Relaxed structures: BaAlGaSe4

A uniaxial stress strained BaAlGaSe4 along [001]. Positive strain is tensile. Indices refer to the conventional cell of the ordered crystal (Ama2). The atoms and the rest of the lattice relaxed, so that the only stress is the imposed one.

BaAlGaSe4 (Ama2), -3% uniaxial strain along [001], relaxed in r2SCAN:
{"group": "Ama2", "cell": {"a": 11.573, "b": 11.532, "c": 6.064}, "sites": [["Al", "4b", 0.25, 0.2423, 0.4997], ["Ba", "4a", 0, 0, 0.9983], ["Ga", "4b", 0.25, 0.255, 0.0009], ["Se", "4b", 0.25, 0.0871, 0.7574], ["Se", "4b", 0.25, 0.4096, 0.7381], ["Se", "8c", 0.0888, 0.2481, 0.2527]]}

BaAlGaSe4 (Ama2), -3% uniaxial strain along [001], relaxed in PBEsol:
{"group": "Ama2", "cell": {"a": 11.362, "b": 11.314, "c": 6.022}, "sites": [["Al", "4b", 0.25, 0.2422, 0.4996], ["Ba", "4a", 0, 0, 0.9983], ["Ga", "4b", 0.25, 0.255, 0.001], ["Se", "4b", 0.25, 0.0827, 0.7576], ["Se", "4b", 0.25, 0.4138, 0.7383], ["Se", "8c", 0.0846, 0.2481, 0.2526]]}

BaAlGaSe4 (Ama2), -1.5% uniaxial strain along [001], relaxed in r2SCAN:
{"group": "Ama2", "cell": {"a": 11.527, "b": 11.482, "c": 6.158}, "sites": [["Al", "4b", 0.25, 0.2418, 0.4996], ["Ba", "4a", 0, 0, 0.9985], ["Ga", "4b", 0.25, 0.2555, 0.001], ["Se", "4b", 0.25, 0.0875, 0.7582], ["Se", "4b", 0.25, 0.4091, 0.7375], ["Se", "8c", 0.0892, 0.2481, 0.2526]]}

BaAlGaSe4 (Ama2), -1.5% uniaxial strain along [001], relaxed in PBEsol:
{"group": "Ama2", "cell": {"a": 11.315, "b": 11.263, "c": 6.115}, "sites": [["Al", "4b", 0.25, 0.2416, 0.4995], ["Ba", "4a", 0, 0, 0.9985], ["Ga", "4b", 0.25, 0.2556, 0.0011], ["Se", "4b", 0.25, 0.0832, 0.7586], ["Se", "4b", 0.25, 0.4133, 0.7376], ["Se", "8c", 0.085, 0.2481, 0.2524]]}

BaAlGaSe4 (Ama2), +1.5% uniaxial strain along [001], relaxed in r2SCAN:
{"group": "Ama2", "cell": {"a": 11.444, "b": 11.391, "c": 6.345}, "sites": [["Al", "4b", 0.25, 0.2406, 0.4994], ["Ba", "4a", 0, 0, 0.9987], ["Ga", "4b", 0.25, 0.2565, 0.0011], ["Se", "4b", 0.25, 0.0884, 0.7599], ["Se", "4b", 0.25, 0.408, 0.7361], ["Se", "8c", 0.0902, 0.2481, 0.2524]]}

BaAlGaSe4 (Ama2), +1.5% uniaxial strain along [001], relaxed in PBEsol:
{"group": "Ama2", "cell": {"a": 11.236, "b": 11.172, "c": 6.301}, "sites": [["Al", "4b", 0.25, 0.2403, 0.4993], ["Ba", "4a", 0, 0, 0.9988], ["Ga", "4b", 0.25, 0.2568, 0.0012], ["Se", "4b", 0.25, 0.0842, 0.7606], ["Se", "4b", 0.25, 0.4122, 0.736], ["Se", "8c", 0.0861, 0.2482, 0.2521]]}

BaAlGaSe4 (Ama2), +3% uniaxial strain along [001], relaxed in r2SCAN:
{"group": "Ama2", "cell": {"a": 11.407, "b": 11.35, "c": 6.439}, "sites": [["Al", "4b", 0.25, 0.24, 0.4993], ["Ba", "4a", 0, 0, 0.9988], ["Ga", "4b", 0.25, 0.257, 0.0011], ["Se", "4b", 0.25, 0.0888, 0.7607], ["Se", "4b", 0.25, 0.4075, 0.7354], ["Se", "8c", 0.0906, 0.2481, 0.2523]]}

BaAlGaSe4 (Ama2), +3% uniaxial strain along [001], relaxed in PBEsol:
{"group": "Ama2", "cell": {"a": 11.2, "b": 11.13, "c": 6.394}, "sites": [["Al", "4b", 0.25, 0.2397, 0.4991], ["Ba", "4a", 0, 0, 0.9989], ["Ga", "4b", 0.25, 0.2574, 0.0013], ["Se", "4b", 0.25, 0.0847, 0.7616], ["Se", "4b", 0.25, 0.4116, 0.7352], ["Se", "8c", 0.0866, 0.2482, 0.2519]]}

BaAlGaSe4 (Ama2), +3% uniaxial strain along [001], other dimensions held, relaxed in r2SCAN:
{"group": "Ama2", "cell": {"a": 11.483, "b": 11.435, "c": 6.439}, "sites": [["Al", "4b", 0.25, 0.2401, 0.4993], ["Ba", "4a", 0, 0, 0.9989], ["Ga", "4b", 0.25, 0.2571, 0.0011], ["Se", "4b", 0.25, 0.0899, 0.7612], ["Se", "4b", 0.25, 0.4066, 0.7349], ["Se", "8c", 0.0915, 0.2482, 0.2523]]}

BaAlGaSe4 (Ama2), +3% uniaxial strain along [001], other dimensions held, relaxed in PBEsol:
{"group": "Ama2", "cell": {"a": 11.274, "b": 11.216, "c": 6.394}, "sites": [["Al", "4b", 0.25, 0.2397, 0.4992], ["Ba", "4a", 0, 0, 0.999], ["Ga", "4b", 0.25, 0.2575, 0.0012], ["Se", "4b", 0.25, 0.0859, 0.7623], ["Se", "4b", 0.25, 0.4106, 0.7345], ["Se", "8c", 0.0875, 0.2483, 0.2519]]}
